Relaxed structures: NbAu2

In NbAu2, one Au atom in 18 was replaced by Mg, Si or Ti. All runs used one cell of 27 atoms, in which the atoms and the lattice relaxed.

Mg substituting for Au in NbAu2 (P6/mmm), 1 in 18, relaxed in r2SCAN:
{"group": "P-62m", "cell": {"a": 8.069, "c": 8.243}, "sites": [["Au", "2c", "1/3", "2/3", 0], ["Au", "2e", 0, 0, 0.3263], ["Au", "3f", 0, 0.3222, 0], ["Au", "4h", "1/3", "2/3", 0.3336], ["Au", "6i", 0, 0.3314, 0.3331], ["Mg", "1a", 0, 0, 0], ["Nb", "3g", 0, 0.6643, 0.5], ["Nb", "6i", 0, 0.6589, 0.1691]]}

Mg substituting for Au in NbAu2 (P6/mmm), 1 in 18, relaxed in PBEsol:
{"group": "P-62m", "cell": {"a": 8.003, "c": 8.193}, "sites": [["Au", "2d", "1/3", "2/3", 0.5], ["Au", "2e", 0, 0, 0.1726], ["Au", "3g", 0, 0.6768, 0.5], ["Au", "4h", "1/3", "2/3", 0.1664], ["Au", "6i", 0, 0.6685, 0.167], ["Mg", "1b", 0, 0, 0.5], ["Nb", "3f", 0, 0.3353, 0], ["Nb", "6i", 0, 0.3411, 0.3311]]}

Mg substituting for Au in NbAu2 (P6/mmm), 1 in 18, relaxed in HSE06:
{"group": "P-62m", "cell": {"a": 8.066, "c": 8.199}, "sites": [["Au", "2c", "1/3", "2/3", 0], ["Au", "2e", 0, 0, 0.3265], ["Au", "3f", 0, 0.3227, 0], ["Au", "4h", "1/3", "2/3", 0.3336], ["Au", "6i", 0, 0.3314, 0.3329], ["Mg", "1a", 0, 0, 0], ["Nb", "3g", 0, 0.6644, 0.5], ["Nb", "6i", 0, 0.6591, 0.169]]}

Mg substituting for Au in NbAu2 (P6/mmm), 1 in 18, relaxed in HISS:
{"group": "P-62m", "cell": {"a": 8.056, "c": 8.18}, "sites": [["Au", "2d", "1/3", "2/3", 0.5], ["Au", "2e", 0, 0, 0.1737], ["Au", "3g", 0, 0.6774, 0.5], ["Au", "4h", "1/3", "2/3", 0.1664], ["Au", "6i", 0, 0.6686, 0.1671], ["Mg", "1b", 0, 0, 0.5], ["Nb", "3f", 0, 0.3358, 0], ["Nb", "6i", 0, 0.341, 0.3311]]}

Si substituting for Au in NbAu2 (P6/mmm), 1 in 18, relaxed in r2SCAN:
{"group": "P-62m", "cell": {"a": 8.023, "c": 8.289}, "sites": [["Au", "2d", "1/3", "2/3", 0.5], ["Au", "2e", 0, 0, 0.1804], ["Au", "3g", 0, 0.6809, 0.5], ["Au", "4h", "1/3", "2/3", 0.167], ["Au", "6i", 0, 0.6663, 0.1663], ["Nb", "3f", 0, 0.3314, 0], ["Nb", "6i", 0, 0.3341, 0.33], ["Si", "1b", 0, 0, 0.5]]}

Si substituting for Au in NbAu2 (P6/mmm), 1 in 18, relaxed in PBEsol:
{"group": "P-62m", "cell": {"a": 7.96, "c": 8.232}, "sites": [["Au", "2d", "1/3", "2/3", 0.5], ["Au", "2e", 0, 0, 0.1793], ["Au", "3g", 0, 0.6809, 0.5], ["Au", "4h", "1/3", "2/3", 0.1669], ["Au", "6i", 0, 0.6664, 0.1663], ["Nb", "3f", 0, 0.3315, 0], ["Nb", "6i", 0, 0.3347, 0.3303], ["Si", "1b", 0, 0, 0.5]]}

Si substituting for Au in NbAu2 (P6/mmm), 1 in 18, relaxed in HSE06:
{"group": "P-62m", "cell": {"a": 8.017, "c": 8.242}, "sites": [["Au", "2d", "1/3", "2/3", 0.5], ["Au", "2e", 0, 0, 0.1799], ["Au", "3g", 0, 0.6807, 0.5], ["Au", "4h", "1/3", "2/3", 0.1669], ["Au", "6i", 0, 0.6663, 0.1665], ["Nb", "3f", 0, 0.3318, 0], ["Nb", "6i", 0, 0.3336, 0.3296], ["Si", "1b", 0, 0, 0.5]]}

Si substituting for Au in NbAu2 (P6/mmm), 1 in 18, relaxed in HISS:
{"group": "P-62m", "cell": {"a": 8.006, "c": 8.22}, "sites": [["Au", "2d", "1/3", "2/3", 0.5], ["Au", "2e", 0, 0, 0.18], ["Au", "3g", 0, 0.6812, 0.5], ["Au", "4h", "1/3", "2/3", 0.1669], ["Au", "6i", 0, 0.6661, 0.1665], ["Nb", "3f", 0, 0.3318, 0], ["Nb", "6i", 0, 0.3338, 0.3296], ["Si", "1b", 0, 0, 0.5]]}

Ti substituting for Au in NbAu2 (P6/mmm), 1 in 18, spin-polarized, relaxed in r2SCAN:
{"group": "P-62m", "cell": {"a": 8.072, "c": 8.25}, "sites": [["Au", "2c", "1/3", "2/3", 0], ["Au", "2e", 0, 0, 0.3284], ["Au", "3f", 0, 0.3286, 0], ["Au", "4h", "1/3", "2/3", 0.3336], ["Au", "6i", 0, 0.3327, 0.3332], ["Nb", "3g", 0, 0.6667, 0.5], ["Nb", "6i", 0, 0.6647, 0.1661], ["Ti", "1a", 0, 0, 0]]}

Ti substituting for Au in NbAu2 (P6/mmm), 1 in 18, spin-polarized, relaxed in PBEsol:
{"group": "P-62m", "cell": {"a": 8.005, "c": 8.195}, "sites": [["Au", "2d", "1/3", "2/3", 0.5], ["Au", "2e", 0, 0, 0.1728], ["Au", "3g", 0, 0.6718, 0.5], ["Au", "4h", "1/3", "2/3", 0.1664], ["Au", "6i", 0, 0.6676, 0.1668], ["Nb", "3f", 0, 0.3337, 0], ["Nb", "6i", 0, 0.3364, 0.3342], ["Ti", "1b", 0, 0, 0.5]]}

Ti substituting for Au in NbAu2 (P6/mmm), 1 in 18, spin-polarized, relaxed in HSE06:
{"group": "P-62m", "cell": {"a": 8.068, "c": 8.201}, "sites": [["Au", "2c", "1/3", "2/3", 0], ["Au", "2e", 0, 0, 0.3267], ["Au", "3f", 0, 0.329, 0], ["Au", "4h", "1/3", "2/3", 0.3338], ["Au", "6i", 0, 0.3327, 0.3331], ["Nb", "3g", 0, 0.6674, 0.5], ["Nb", "6i", 0, 0.6636, 0.1655], ["Ti", "1a", 0, 0, 0]]}

Ti substituting for Au in NbAu2 (P6/mmm), 1 in 18, spin-polarized, relaxed in HISS (doubtful):
{"group": "P-62m", "cell": {"a": 8.072, "c": 8.17}, "sites": [["Au", "2c", "1/3", "2/3", 0], ["Au", "2e", 0, 0, 0.3262], ["Au", "3f", 0, 0.329, 0], ["Au", "4h", "1/3", "2/3", 0.3338], ["Au", "6i", 0, 0.332, 0.3332], ["Nb", "3g", 0, 0.6662, 0.5], ["Nb", "6i", 0, 0.6605, 0.1654], ["Ti", "1a", 0, 0, 0]]}
